Relaxed structures: MgPt4Zn3

Biaxial strain was applied to MgPt4Zn3 in the (100) plane. Positive strain is tensile. Indices refer to the conventional cell of the ordered crystal (I4/mmm). On the tetragonal axes of the simpler crystal in which Mg and Zn aren't told apart, (100) is of the type {110}. The atoms and the rest of the lattice relaxed, so that the only stress is the imposed one.

MgPt4Zn3 (I4/mmm), relaxed in PBEsol (VASP):
{"group": "I4/mmm", "cell": {"a": 4.037, "c": 14.014}, "sites": [["Mg", "2a", 0, 0, 0], ["Pt", "8g", 0, 0.5, 0.1282], ["Zn", "2b", 0, 0, 0.5], ["Zn", "4e", 0, 0, 0.2502]]}

MgPt4Zn3 (I4/mmm), relaxed in SOGGA (VASP):
{"group": "I4/mmm", "cell": {"a": 4.022, "c": 13.969}, "sites": [["Mg", "2a", 0, 0, 0], ["Pt", "8g", 0, 0.5, 0.1283], ["Zn", "2b", 0, 0, 0.5], ["Zn", "4e", 0, 0, 0.2502]]}

MgPt4Zn3 (I4/mmm), -2.4% biaxial strain in the (100) plane, relaxed in r2SCAN (VASP):
{"group": "Immm", "cell": {"a": 3.968, "b": 4.174, "c": 13.663}, "sites": [["Mg", "2a", 0, 0, 0], ["Pt", "4j", 0, 0.5, 0.1269], ["Pt", "4j", 0, 0.5, 0.3719], ["Zn", "2c", 0, 0, 0.5], ["Zn", "4i", 0, 0, 0.2503]]}

MgPt4Zn3 (I4/mmm), -2.4% biaxial strain in the (100) plane, relaxed in PBEsol (VASP):
{"group": "Immm", "cell": {"a": 3.94, "b": 4.145, "c": 13.678}, "sites": [["Mg", "2a", 0, 0, 0], ["Pt", "4j", 0, 0.5, 0.1272], ["Pt", "4j", 0, 0.5, 0.3715], ["Zn", "2c", 0, 0, 0.5], ["Zn", "4i", 0, 0, 0.2503]]}

MgPt4Zn3 (I4/mmm), -2.4% biaxial strain in the (100) plane, relaxed in SOGGA (VASP):
{"group": "Immm", "cell": {"a": 3.925, "b": 4.127, "c": 13.636}, "sites": [["Mg", "2a", 0, 0, 0], ["Pt", "4j", 0, 0.5, 0.1274], ["Pt", "4j", 0, 0.5, 0.3714], ["Zn", "2c", 0, 0, 0.5], ["Zn", "4i", 0, 0, 0.2503]]}

MgPt4Zn3 (I4/mmm), -1.2% biaxial strain in the (100) plane, relaxed in r2SCAN (VASP):
{"group": "Immm", "cell": {"a": 4.017, "b": 4.12, "c": 13.831}, "sites": [["Mg", "2a", 0, 0, 0], ["Pt", "4j", 0, 0.5, 0.1273], ["Pt", "4j", 0, 0.5, 0.3721], ["Zn", "2c", 0, 0, 0.5], ["Zn", "4i", 0, 0, 0.2503]]}

MgPt4Zn3 (I4/mmm), -1.2% biaxial strain in the (100) plane, relaxed in PBEsol (VASP):
{"group": "Immm", "cell": {"a": 3.989, "b": 4.091, "c": 13.846}, "sites": [["Mg", "2a", 0, 0, 0], ["Pt", "4j", 0, 0.5, 0.1277], ["Pt", "4j", 0, 0.5, 0.3716], ["Zn", "2c", 0, 0, 0.5], ["Zn", "4i", 0, 0, 0.2502]]}

MgPt4Zn3 (I4/mmm), -1.2% biaxial strain in the (100) plane, relaxed in SOGGA (VASP):
{"group": "Immm", "cell": {"a": 3.973, "b": 4.074, "c": 13.803}, "sites": [["Mg", "2a", 0, 0, 0], ["Pt", "4j", 0, 0.5, 0.1278], ["Pt", "4j", 0, 0.5, 0.3715], ["Zn", "2c", 0, 0, 0.5], ["Zn", "4i", 0, 0, 0.2502]]}

MgPt4Zn3 (I4/mmm), +1.2% biaxial strain in the (100) plane, relaxed in r2SCAN (VASP):
{"group": "Immm", "cell": {"a": 4.011, "b": 4.115, "c": 14.167}, "sites": [["Mg", "2a", 0, 0, 0], ["Pt", "4j", 0, 0.5, 0.1275], ["Pt", "4j", 0, 0.5, 0.3717], ["Zn", "2c", 0, 0, 0.5], ["Zn", "4i", 0, 0, 0.2502]]}

MgPt4Zn3 (I4/mmm), +1.2% biaxial strain in the (100) plane, relaxed in PBEsol (VASP):
{"group": "Immm", "cell": {"a": 3.982, "b": 4.086, "c": 14.182}, "sites": [["Mg", "2a", 0, 0, 0], ["Pt", "4j", 0, 0.5, 0.1279], ["Pt", "4j", 0, 0.5, 0.3713], ["Zn", "2c", 0, 0, 0.5], ["Zn", "4i", 0, 0, 0.2502]]}

MgPt4Zn3 (I4/mmm), +1.2% biaxial strain in the (100) plane, relaxed in SOGGA (VASP):
{"group": "Immm", "cell": {"a": 3.967, "b": 4.07, "c": 14.139}, "sites": [["Mg", "2a", 0, 0, 0], ["Pt", "4j", 0, 0.5, 0.1281], ["Pt", "4j", 0, 0.5, 0.3712], ["Zn", "2c", 0, 0, 0.5], ["Zn", "4i", 0, 0, 0.2502]]}

MgPt4Zn3 (I4/mmm), +2.4% biaxial strain in the (100) plane, relaxed in r2SCAN (VASP):
{"group": "Immm", "cell": {"a": 3.957, "b": 4.164, "c": 14.335}, "sites": [["Mg", "2a", 0, 0, 0], ["Pt", "4j", 0, 0.5, 0.1272], ["Pt", "4j", 0, 0.5, 0.3713], ["Zn", "2c", 0, 0, 0.5], ["Zn", "4i", 0, 0, 0.2503]]}

MgPt4Zn3 (I4/mmm), +2.4% biaxial strain in the (100) plane, relaxed in PBEsol (VASP):
{"group": "Immm", "cell": {"a": 3.926, "b": 4.134, "c": 14.35}, "sites": [["Mg", "2a", 0, 0, 0], ["Pt", "4j", 0, 0.5, 0.1275], ["Pt", "4j", 0, 0.5, 0.3708], ["Zn", "2c", 0, 0, 0.5], ["Zn", "4i", 0, 0, 0.2504]]}

MgPt4Zn3 (I4/mmm), +2.4% biaxial strain in the (100) plane, relaxed in SOGGA (VASP):
{"group": "Immm", "cell": {"a": 3.912, "b": 4.118, "c": 14.306}, "sites": [["Mg", "2a", 0, 0, 0], ["Pt", "4j", 0, 0.5, 0.1277], ["Pt", "4j", 0, 0.5, 0.3708], ["Zn", "2c", 0, 0, 0.5], ["Zn", "4i", 0, 0, 0.2504]]}

MgPt4Zn3 (I4/mmm), +2.4% biaxial strain in the (100) plane, other dimensions held, relaxed in r2SCAN (VASP):
{"group": "Immm", "cell": {"a": 4.066, "b": 4.164, "c": 14.335}, "sites": [["Mg", "2a", 0, 0, 0], ["Pt", "4j", 0, 0.5, 0.128], ["Pt", "4j", 0, 0.5, 0.3712], ["Zn", "2c", 0, 0, 0.5], ["Zn", "4i", 0, 0, 0.2502]]}

MgPt4Zn3 (I4/mmm), +2.4% biaxial strain in the (100) plane, other dimensions held, relaxed in PBEsol (VASP):
{"group": "Immm", "cell": {"a": 4.037, "b": 4.134, "c": 14.35}, "sites": [["Mg", "2a", 0, 0, 0], ["Pt", "4j", 0, 0.5, 0.1284], ["Pt", "4j", 0, 0.5, 0.3708], ["Zn", "2c", 0, 0, 0.5], ["Zn", "4i", 0, 0, 0.2503]]}

MgPt4Zn3 (I4/mmm), +2.4% biaxial strain in the (100) plane, other dimensions held, relaxed in SOGGA (VASP):
{"group": "Immm", "cell": {"a": 4.022, "b": 4.118, "c": 14.306}, "sites": [["Mg", "2a", 0, 0, 0], ["Pt", "4j", 0, 0.5, 0.1286], ["Pt", "4j", 0, 0.5, 0.3706], ["Zn", "2c", 0, 0, 0.5], ["Zn", "4i", 0, 0, 0.2502]]}
